Computed properties of SrCaScAg4Ge3 (I212121)

This crystal was modelled from Ca2ScPd4Ge3 (P-4m2) by replacing Pd by Ag, then replacing 50% of the Ca by Sr in an ordered pattern.

We optimised the atoms and lattice with plane-wave r2SCAN in our DFT code, keeping the symmetry. We then ran the hybrid HSE06 (our DFT code) on the result. For comparison we relaxed it with PBEsol (our DFT code) and the machine-learned potential PET-MAD-S 1.6.

Computing times, on virtual CPUs of a shared AMD EPYC server
Method | k-points | One run
r2SCAN (our DFT code) | 6×6×6 | 4.7 min on 2 CPUs
r2SCAN (VASP) | 6×6×6 | not given
PBEsol (our DFT code) | 6×6×6 | 2.7 min on 2 CPUs
r2SCAN (our DFT code, second run) | 6×6×6 | 2.6 min on 2 CPUs
HSE06 (our DFT code) | 6×6×6 | 3.3 min on 16 CPUs
HISS (our DFT code) | 6×6×6 | 3.1 min on 16 CPUs
PET-MAD-S 1.6 | n/a | under 1 s on 1 CPU
One run is the wall time to compute the 20-atom cell from scratch, at fixed geometry with those k-points, plus any analysis of its bands, orbitals and charges, which differs between methods.

HSE06 tends to make a metal's bands too wide and its moments too large, so a GGA is often nearer to measurement. The density of states is a broadened average over interpolated bands, and can be 20% or more from the value at the Fermi level itself.

The crystal is orthorhombic, I212121 (No. 24), with a = 6.008 Å, b = 6.008 Å, c = 24.081 Å. Its sites are Sr 4c (0, 1/4, 0.6157); Ca 4c (0, 1/4, 0.1103); Sc 4a (0.757, 0, 1/4); Ge 4a (0.252, 0, 1/4), 4c (0, 1/4, 0.4336), 4c (0, 1/4, 0.9329); Ag 4b (1/4, 0.002, 0), 4b (1/4, 0.499, 0), 4c (0, 1/4, 0.3269), 4c (0, 1/4, 0.8258).

Property | Method and value
Formation energy (eV/atom) | r2SCAN gives −0.344, PBEsol gives −0.366, PET-MAD-S 1.6 gives −0.355
Volume per atom (Å³) | r2SCAN gives 21.73, PBEsol gives 21.09, PET-MAD-S 1.6 gives 21.78
Bulk modulus (GPa) | PET-MAD-S 1.6 gives 65
Density of states within 0.4 eV of E_F (states/eV per atom) | r2SCAN gives 0.42, HSE06 gives 0.36, PBEsol gives 0.45

It has no band gap in r2SCAN. It has none in HSE06 or HISS either.

At 0 K, PET-MAD-S 1.6 finds no imaginary vibration in a supercell of 80 atoms.